Relaxed structures: Ta5Pt

Films of Ta5Pt were cut with (010) or (100) faces. Each has the bulk's composition, and bare surfaces. Indices refer to the conventional cell of the ordered crystal (Cmmm). On the cubic axes of the simpler crystal in which Ta and Pt aren't told apart, (010) is of the type {110} and (100) is of the type {100}. The in-plane lattice was held at the bulk's, and all atoms relaxed.

The (010) surface of Ta5Pt (Cmmm), 13.5 Å film, relaxed in r2SCAN:
12
Lattice="4.6054 0 0 0 3.3476 0 0 0 24.2241" pbc="T T F"
Ta 0 0 6.526
Ta 2.303 1.674 6.569
Pt 2.303 0 8.732
Ta 0 1.674 8.699
Ta 0 0 10.972
Ta 2.303 1.674 10.973
Ta 2.303 0 13.251
Ta 0 1.674 13.252
Ta 0 0 15.525
Pt 2.303 1.674 15.492
Ta 2.303 0 17.655
Ta 0 1.674 17.698

The (010) surface of Ta5Pt (Cmmm), 13.5 Å film, relaxed in PBEsol:
12
Lattice="4.5759 0 0 0 3.3274 0 0 0 24.2241" pbc="T T F"
Ta 0 0 6.547
Ta 2.288 1.664 6.6
Ta 0 1.664 8.711
Pt 2.288 0 8.76
Ta 0 0 10.978
Ta 2.288 1.664 10.977
Ta 2.288 0 13.247
Ta 0 1.664 13.246
Ta 0 0 15.513
Pt 2.288 1.664 15.464
Ta 2.288 0 17.625
Ta 0 1.664 17.677

The (100) surface of Ta5Pt (Cmmm), 10.0 Å film, relaxed in r2SCAN:
36
Lattice="13.5492 0 0 0 4.6054 0 0 0 21.2993" pbc="T T F"
Ta 2.24 0 6.536
Ta 11.309 0 6.536
Pt 0 2.303 6.563
Ta 4.276 2.303 6.594
Ta 9.273 2.303 6.594
Ta 6.775 0 6.66
Pt 6.775 2.303 7.784
Ta 0 0 8.055
Ta 4.507 0 8.132
Ta 9.042 0 8.132
Ta 2.148 2.303 8.128
Ta 11.401 2.303 8.128
Ta 2.229 0 9.799
Ta 6.775 0 9.765
Ta 11.321 0 9.799
Ta 4.561 2.303 9.758
Ta 8.989 2.303 9.758
Pt 0 2.303 9.908
Pt 6.775 2.303 11.391
Ta 0 0 11.534
Ta 4.546 0 11.5
Ta 9.003 0 11.5
Ta 2.214 2.303 11.541
Ta 11.335 2.303 11.541
Ta 2.267 0 13.167
Ta 6.775 0 13.245
Ta 11.282 0 13.167
Ta 4.626 2.303 13.171
Ta 8.923 2.303 13.171
Pt 0 2.303 13.515
Ta 0 0 14.639
Ta 2.499 2.303 14.705
Pt 6.775 2.303 14.737
Ta 11.051 2.303 14.705
Ta 4.535 0 14.763
Ta 9.015 0 14.763

The (100) surface of Ta5Pt (Cmmm), 10.0 Å film, relaxed in PBEsol:
36
Lattice="13.4715 0 0 0 4.5759 0 0 0 21.2993" pbc="T T F"
Ta 2.232 0 6.558
Ta 11.239 0 6.558
Pt 0 2.288 6.581
Ta 4.262 2.288 6.614
Ta 9.21 2.288 6.614
Ta 6.736 0 6.682
Pt 6.736 2.288 7.856
Ta 0 0 8.059
Ta 2.143 2.288 8.142
Ta 11.329 2.288 8.142
Ta 4.486 0 8.152
Ta 8.985 0 8.152
Ta 2.216 0 9.797
Ta 6.736 0 9.782
Ta 11.255 0 9.797
Ta 4.534 2.288 9.768
Ta 8.937 2.288 9.768
Pt 0 2.288 9.897
Pt 6.736 2.288 11.402
Ta 0 0 11.517
Ta 4.519 0 11.503
Ta 8.952 0 11.503
Ta 2.201 2.288 11.531
Ta 11.27 2.288 11.531
Ta 2.25 0 13.147
Ta 11.222 0 13.147
Ta 6.736 0 13.241
Ta 4.593 2.288 13.158
Ta 8.879 2.288 13.158
Pt 0 2.288 13.443
Ta 0 0 14.617
Ta 4.504 0 14.741
Ta 8.968 0 14.741
Ta 2.474 2.288 14.685
Pt 6.736 2.288 14.719
Ta 10.997 2.288 14.685
